Relaxed structures: WMo3Te8

Biaxial strain was applied to WMo3Te8 in the (010) plane. Positive strain is tensile. Indices refer to the conventional cell of the ordered crystal (Pmm2). On the hexagonal axes of the simpler crystal in which Mo and W aren't told apart, (010) is of the type {0001}. The atoms and the rest of the lattice relaxed, so that the only stress is the imposed one.

WMo3Te8 (Pmm2), relaxed in rev-vdW-DF2 (Quantum ESPRESSO):
{"group": "Pmm2", "cell": {"a": 3.544, "b": 14.163, "c": 6.139}, "sites": [["Mo", "1a", 0, 0, 0.6667], ["Mo", "1c", 0.5, 0, 0.1667], ["Mo", "1d", 0.5, 0.5, 0.8325], ["Te", "2g", 0, 0.128, 0.3334], ["Te", "2g", 0, 0.3718, 0.6671], ["Te", "2h", 0.5, 0.1279, 0.8334], ["Te", "2h", 0.5, 0.372, 0.1661], ["W", "1b", 0, 0.5, 0.3341]]}

WMo3Te8 (Pmm2), -2% biaxial strain in the (010) plane, relaxed in rev-vdW-DF2 (Quantum ESPRESSO):
{"group": "Pmm2", "cell": {"a": 3.475, "b": 14.312, "c": 6.018}, "sites": [["Mo", "1a", 0, 0, 0.6667], ["Mo", "1c", 0.5, 0, 0.1668], ["Mo", "1d", 0.5, 0.5, 0.8326], ["Te", "2g", 0, 0.1285, 0.3334], ["Te", "2g", 0, 0.3712, 0.6672], ["Te", "2h", 0.5, 0.1284, 0.8334], ["Te", "2h", 0.5, 0.3714, 0.1659], ["W", "1b", 0, 0.5, 0.3341]]}

WMo3Te8 (Pmm2), -2% biaxial strain in the (010) plane, relaxed in r2SCAN+rVV10 (VASP):
{"group": "Pmm2", "cell": {"a": 3.474, "b": 14.369, "c": 6.017}, "sites": [["Mo", "1a", 0, 0, 0.6667], ["Mo", "1c", 0.5, 0, 0.1668], ["Mo", "1d", 0.5, 0.5, 0.8323], ["Te", "2g", 0, 0.1269, 0.3334], ["Te", "2g", 0, 0.3729, 0.6668], ["Te", "2h", 0.5, 0.1269, 0.8334], ["Te", "2h", 0.5, 0.3734, 0.1663], ["W", "1b", 0, 0.5, 0.3342]]}

WMo3Te8 (Pmm2), -1% biaxial strain in the (010) plane, relaxed in rev-vdW-DF2 (Quantum ESPRESSO):
{"group": "Pmm2", "cell": {"a": 3.51, "b": 14.236, "c": 6.08}, "sites": [["Mo", "1a", 0, 0, 0.6667], ["Mo", "1c", 0.5, 0, 0.1667], ["Mo", "1d", 0.5, 0.5, 0.8325], ["Te", "2g", 0, 0.1282, 0.3334], ["Te", "2g", 0, 0.3715, 0.6672], ["Te", "2h", 0.5, 0.1282, 0.8334], ["Te", "2h", 0.5, 0.3717, 0.166], ["W", "1b", 0, 0.5, 0.3341]]}

WMo3Te8 (Pmm2), -1% biaxial strain in the (010) plane, relaxed in r2SCAN+rVV10 (VASP):
{"group": "Pmm2", "cell": {"a": 3.509, "b": 14.292, "c": 6.079}, "sites": [["Mo", "1a", 0, 0, 0.6668], ["Mo", "1c", 0.5, 0, 0.1669], ["Mo", "1d", 0.5, 0.5, 0.8322], ["Te", "2g", 0, 0.1266, 0.3335], ["Te", "2g", 0, 0.3732, 0.6665], ["Te", "2h", 0.5, 0.1266, 0.8335], ["Te", "2h", 0.5, 0.3737, 0.1664], ["W", "1b", 0, 0.5, 0.3341]]}

WMo3Te8 (Pmm2), +1% biaxial strain in the (010) plane, relaxed in rev-vdW-DF2 (Quantum ESPRESSO):
{"group": "Pmm2", "cell": {"a": 3.581, "b": 14.086, "c": 6.203}, "sites": [["Mo", "1a", 0, 0, 0.6671], ["Mo", "1c", 0.5, 0, 0.1668], ["Mo", "1d", 0.5, 0.5, 0.8322], ["Te", "2g", 0, 0.1277, 0.3336], ["Te", "2g", 0, 0.372, 0.6667], ["Te", "2h", 0.5, 0.1277, 0.8336], ["Te", "2h", 0.5, 0.3723, 0.166], ["W", "1b", 0, 0.5, 0.334]]}

WMo3Te8 (Pmm2), +1% biaxial strain in the (010) plane, relaxed in r2SCAN+rVV10 (VASP):
{"group": "Pmm2", "cell": {"a": 3.58, "b": 14.143, "c": 6.201}, "sites": [["Mo", "1a", 0, 0, 0.667], ["Mo", "1c", 0.5, 0, 0.1671], ["Mo", "1d", 0.5, 0.5, 0.832], ["Te", "2g", 0, 0.1262, 0.3337], ["Te", "2g", 0, 0.3737, 0.6661], ["Te", "2h", 0.5, 0.1261, 0.8337], ["Te", "2h", 0.5, 0.3742, 0.1665], ["W", "1b", 0, 0.5, 0.334]]}

WMo3Te8 (Pmm2), +2% biaxial strain in the (010) plane, relaxed in rev-vdW-DF2 (Quantum ESPRESSO):
{"group": "Pmm2", "cell": {"a": 3.617, "b": 14.017, "c": 6.264}, "sites": [["Mo", "1a", 0, 0, 0.6669], ["Mo", "1c", 0.5, 0, 0.1669], ["Mo", "1d", 0.5, 0.5, 0.8323], ["Te", "2g", 0, 0.1274, 0.3336], ["Te", "2g", 0, 0.3723, 0.6666], ["Te", "2h", 0.5, 0.1274, 0.8335], ["Te", "2h", 0.5, 0.3725, 0.1662], ["W", "1b", 0, 0.5, 0.3339]]}

WMo3Te8 (Pmm2), +2% biaxial strain in the (010) plane, relaxed in r2SCAN+rVV10 (VASP):
{"group": "Pmm2", "cell": {"a": 3.616, "b": 14.071, "c": 6.263}, "sites": [["Mo", "1a", 0, 0, 0.6669], ["Mo", "1c", 0.5, 0, 0.1669], ["Mo", "1d", 0.5, 0.5, 0.8322], ["Te", "2g", 0, 0.1259, 0.3336], ["Te", "2g", 0, 0.374, 0.6661], ["Te", "2h", 0.5, 0.1259, 0.8336], ["Te", "2h", 0.5, 0.3745, 0.1668], ["W", "1b", 0, 0.5, 0.3341]]}

WMo3Te8 (Pmm2), +2% biaxial strain in the (010) plane, other dimensions held, relaxed in rev-vdW-DF2 (Quantum ESPRESSO):
{"group": "Pmm2", "cell": {"a": 3.617, "b": 14.147, "c": 6.264}, "sites": [["Mo", "1a", 0, 0, 0.6666], ["Mo", "1c", 0.5, 0, 0.1666], ["Mo", "1d", 0.5, 0.5, 0.8326], ["Te", "2g", 0, 0.1264, 0.3333], ["Te", "2g", 0, 0.3734, 0.6669], ["Te", "2h", 0.5, 0.1263, 0.8333], ["Te", "2h", 0.5, 0.3736, 0.1665], ["W", "1b", 0, 0.5, 0.3342]]}

WMo3Te8 (Pmm2), +2% biaxial strain in the (010) plane, other dimensions held, relaxed in r2SCAN+rVV10 (VASP):
{"group": "Pmm2", "cell": {"a": 3.616, "b": 14.224, "c": 6.263}, "sites": [["Mo", "1a", 0, 0, 0.6668], ["Mo", "1c", 0.5, 0, 0.1668], ["Mo", "1d", 0.5, 0.5, 0.8322], ["Te", "2g", 0, 0.1247, 0.3335], ["Te", "2g", 0, 0.3752, 0.6661], ["Te", "2h", 0.5, 0.1246, 0.8335], ["Te", "2h", 0.5, 0.3757, 0.1669], ["W", "1b", 0, 0.5, 0.3342]]}
